Relaxed structures: Ge3Si3C2

In Ge3Si3C2, every Si atom was replaced by Sn or Pb. Each began in the structure of Ge3Si3C2, and the atoms and the lattice relaxed within its symmetry.

Ge3Si3C2 (R3m), relaxed in r2SCAN (our DFT code):
{"group": "R3m", "cell": {"a": 3.527, "c": 35.567}, "sites": [["C", "3a", 0, 0, 0.3069], ["C", "3a", 0, 0, 0.5671], ["Ge", "3a", 0, 0, 0.0598], ["Ge", "3a", 0, 0, 0.3627], ["Ge", "3a", 0, 0, 0.6232], ["Si", "3a", 0, 0, 0.1261], ["Si", "3a", 0, 0, 0.8191], ["Si", "3a", 0, 0, 0.885]]}

Ge3Si3C2 (R3m), relaxed in PBEsol (our DFT code):
{"group": "R3m", "cell": {"a": 3.48, "c": 35.927}, "sites": [["C", "3a", 0, 0, 0.4329], ["C", "3a", 0, 0, 0.6937], ["Ge", "3a", 0, 0, 0.3774], ["Ge", "3a", 0, 0, 0.6388], ["Ge", "3a", 0, 0, 0.9392], ["Si", "3a", 0, 0, 0.1144], ["Si", "3a", 0, 0, 0.1797], ["Si", "3a", 0, 0, 0.8737]]}

Ge3Si3C2 (R3m), relaxed in BEEF-vdW (VASP):
{"group": "R3m", "cell": {"a": 3.566, "c": 35.879}, "sites": [["C", "3a", 0, 0, 0.4334], ["C", "3a", 0, 0, 0.6932], ["Ge", "3a", 0, 0, 0.3771], ["Ge", "3a", 0, 0, 0.6373], ["Ge", "3a", 0, 0, 0.9397], ["Si", "3a", 0, 0, 0.1153], ["Si", "3a", 0, 0, 0.1809], ["Si", "3a", 0, 0, 0.8732]]}

Ge3Si3C2 (R3m), relaxed in r2SCAN+SOC (our DFT code):
{"group": "R3m", "cell": {"a": 3.527, "c": 35.568}, "sites": [["C", "3a", 0, 0, 0.3069], ["C", "3a", 0, 0, 0.5671], ["Ge", "3a", 0, 0, 0.0598], ["Ge", "3a", 0, 0, 0.3627], ["Ge", "3a", 0, 0, 0.6232], ["Si", "3a", 0, 0, 0.1261], ["Si", "3a", 0, 0, 0.8191], ["Si", "3a", 0, 0, 0.885]]}

Ge3Si3C2 (R3m), relaxed in HSE06 (our DFT code):
{"group": "R3m", "cell": {"a": 3.504, "c": 35.693}, "sites": [["C", "3a", 0, 0, 0.4328], ["C", "3a", 0, 0, 0.6934], ["Ge", "3a", 0, 0, 0.377], ["Ge", "3a", 0, 0, 0.638], ["Ge", "3a", 0, 0, 0.9398], ["Si", "3a", 0, 0, 0.1147], ["Si", "3a", 0, 0, 0.1804], ["Si", "3a", 0, 0, 0.8738]]}

Ge3Si3C2 (R3m), relaxed in HSE03 (our DFT code):
{"group": "R3m", "cell": {"a": 3.509, "c": 35.714}, "sites": [["C", "3a", 0, 0, 0.4329], ["C", "3a", 0, 0, 0.6934], ["Ge", "3a", 0, 0, 0.377], ["Ge", "3a", 0, 0, 0.638], ["Ge", "3a", 0, 0, 0.9398], ["Si", "3a", 0, 0, 0.1147], ["Si", "3a", 0, 0, 0.1804], ["Si", "3a", 0, 0, 0.8737]]}

Ge3Si3C2 (R3m), relaxed in LDA (CP2K):
{"group": "R3m", "cell": {"a": 3.458, "c": 35.331}, "sites": [["C", "3a", 0, 0, 0.3069], ["C", "3a", 0, 0, 0.5674], ["Ge", "3a", 0, 0, 0.0598], ["Ge", "3a", 0, 0, 0.3622], ["Ge", "3a", 0, 0, 0.6231], ["Si", "3a", 0, 0, 0.1258], ["Si", "3a", 0, 0, 0.8196], ["Si", "3a", 0, 0, 0.8853]]}

Ge3Sn3C2 (R3m), relaxed in r2SCAN (our DFT code):
{"group": "R3m", "cell": {"a": 3.448, "c": 47.247}, "sites": [["C", "3a", 0, 0, 0.3067], ["C", "3a", 0, 0, 0.5854], ["Ge", "3a", 0, 0, 0.043], ["Ge", "3a", 0, 0, 0.3481], ["Ge", "3a", 0, 0, 0.6262], ["Sn", "3a", 0, 0, 0.101], ["Sn", "3a", 0, 0, 0.839], ["Sn", "3a", 0, 0, 0.9007]]}

Ge3Sn3C2 (R3m), relaxed in PBEsol (our DFT code):
{"group": "R3m", "cell": {"a": 3.414, "c": 46.771}, "sites": [["C", "3a", 0, 0, 0.3062], ["C", "3a", 0, 0, 0.5844], ["Ge", "3a", 0, 0, 0.0449], ["Ge", "3a", 0, 0, 0.3481], ["Ge", "3a", 0, 0, 0.6256], ["Sn", "3a", 0, 0, 0.1041], ["Sn", "3a", 0, 0, 0.8373], ["Sn", "3a", 0, 0, 0.8994]]}

Ge3Sn3C2 (R3m), relaxed in BEEF-vdW (VASP):
{"group": "R3m", "cell": {"a": 3.495, "c": 47.969}, "sites": [["C", "3a", 0, 0, 0.4148], ["C", "3a", 0, 0, 0.6936], ["Ge", "3a", 0, 0, 0.3741], ["Ge", "3a", 0, 0, 0.6523], ["Ge", "3a", 0, 0, 0.9567], ["Sn", "3a", 0, 0, 0.0993], ["Sn", "3a", 0, 0, 0.1612], ["Sn", "3a", 0, 0, 0.898]]}

Ge3Sn3C2 (R3m), relaxed in HSE06 (our DFT code):
{"group": "R3m", "cell": {"a": 3.419, "c": 46.848}, "sites": [["C", "3a", 0, 0, 0.4157], ["C", "3a", 0, 0, 0.6939], ["Ge", "3a", 0, 0, 0.3746], ["Ge", "3a", 0, 0, 0.6522], ["Ge", "3a", 0, 0, 0.9552], ["Sn", "3a", 0, 0, 0.1005], ["Sn", "3a", 0, 0, 0.1625], ["Sn", "3a", 0, 0, 0.8955]]}

Ge3Sn3C2 (R3m), relaxed in HSE03 (our DFT code):
{"group": "R3m", "cell": {"a": 3.421, "c": 46.919}, "sites": [["C", "3a", 0, 0, 0.4157], ["C", "3a", 0, 0, 0.694], ["Ge", "3a", 0, 0, 0.3747], ["Ge", "3a", 0, 0, 0.6523], ["Ge", "3a", 0, 0, 0.955], ["Sn", "3a", 0, 0, 0.1005], ["Sn", "3a", 0, 0, 0.1625], ["Sn", "3a", 0, 0, 0.8952]]}

Ge3Sn3C2 (R3m), relaxed in LDA (CP2K):
{"group": "R3m", "cell": {"a": 3.381, "c": 46.173}, "sites": [["C", "3a", 0, 0, 0.3064], ["C", "3a", 0, 0, 0.5844], ["Ge", "3a", 0, 0, 0.0442], ["Ge", "3a", 0, 0, 0.3482], ["Ge", "3a", 0, 0, 0.6257], ["Sn", "3a", 0, 0, 0.103], ["Sn", "3a", 0, 0, 0.8381], ["Sn", "3a", 0, 0, 0.8999]]}

Ge3Pb3C2 (R3m), relaxed in r2SCAN (our DFT code):
{"group": "R3m", "cell": {"a": 3.521, "c": 48.394}, "sites": [["C", "3a", 0, 0, 0.4121], ["C", "3a", 0, 0, 0.6924], ["Ge", "3a", 0, 0, 0.3725], ["Ge", "3a", 0, 0, 0.6519], ["Ge", "3a", 0, 0, 0.9588], ["Pb", "3a", 0, 0, 0.0991], ["Pb", "3a", 0, 0, 0.1623], ["Pb", "3a", 0, 0, 0.9009]]}

Ge3Pb3C2 (R3m), relaxed in PBEsol (our DFT code):
{"group": "R3m", "cell": {"a": 3.488, "c": 47.84}, "sites": [["C", "3a", 0, 0, 0.3072], ["C", "3a", 0, 0, 0.587], ["Ge", "3a", 0, 0, 0.0431], ["Ge", "3a", 0, 0, 0.3482], ["Ge", "3a", 0, 0, 0.627], ["Pb", "3a", 0, 0, 0.102], ["Pb", "3a", 0, 0, 0.8359], ["Pb", "3a", 0, 0, 0.8996]]}

Ge3Pb3C2 (R3m), relaxed in BEEF-vdW (VASP):
{"group": "R3m", "cell": {"a": 3.58, "c": 49.201}, "sites": [["C", "3a", 0, 0, 0.4121], ["C", "3a", 0, 0, 0.6926], ["Ge", "3a", 0, 0, 0.3727], ["Ge", "3a", 0, 0, 0.6522], ["Ge", "3a", 0, 0, 0.9585], ["Pb", "3a", 0, 0, 0.0991], ["Pb", "3a", 0, 0, 0.163], ["Pb", "3a", 0, 0, 0.8998]]}

Ge3Pb3C2 (R3m), relaxed in r2SCAN+SOC (our DFT code):
{"group": "R3m", "cell": {"a": 3.525, "c": 48.276}, "sites": [["C", "3a", 0, 0, 0.3075], ["C", "3a", 0, 0, 0.5877], ["Ge", "3a", 0, 0, 0.0412], ["Ge", "3a", 0, 0, 0.3481], ["Ge", "3a", 0, 0, 0.6274], ["Pb", "3a", 0, 0, 0.0993], ["Pb", "3a", 0, 0, 0.8379], ["Pb", "3a", 0, 0, 0.901]]}

Ge3Pb3C2 (R3m), relaxed in HSE06 (our DFT code):
{"group": "R3m", "cell": {"a": 3.509, "c": 48.444}, "sites": [["C", "3a", 0, 0, 0.3071], ["C", "3a", 0, 0, 0.5875], ["Ge", "3a", 0, 0, 0.0414], ["Ge", "3a", 0, 0, 0.3473], ["Ge", "3a", 0, 0, 0.6269], ["Pb", "3a", 0, 0, 0.0994], ["Pb", "3a", 0, 0, 0.8389], ["Pb", "3a", 0, 0, 0.9015]]}

Ge3Pb3C2 (R3m), relaxed in HSE03 (our DFT code):
{"group": "R3m", "cell": {"a": 3.514, "c": 48.489}, "sites": [["C", "3a", 0, 0, 0.3071], ["C", "3a", 0, 0, 0.5875], ["Ge", "3a", 0, 0, 0.0414], ["Ge", "3a", 0, 0, 0.3473], ["Ge", "3a", 0, 0, 0.6269], ["Pb", "3a", 0, 0, 0.0996], ["Pb", "3a", 0, 0, 0.8387], ["Pb", "3a", 0, 0, 0.9015]]}

Ge3Pb3C2 (R3m), relaxed in LDA (CP2K):
{"group": "R3m", "cell": {"a": 3.44, "c": 46.844}, "sites": [["C", "3a", 0, 0, 0.4137], ["C", "3a", 0, 0, 0.6929], ["Ge", "3a", 0, 0, 0.3734], ["Ge", "3a", 0, 0, 0.6517], ["Ge", "3a", 0, 0, 0.9571], ["Pb", "3a", 0, 0, 0.0999], ["Pb", "3a", 0, 0, 0.163], ["Pb", "3a", 0, 0, 0.8983]]}
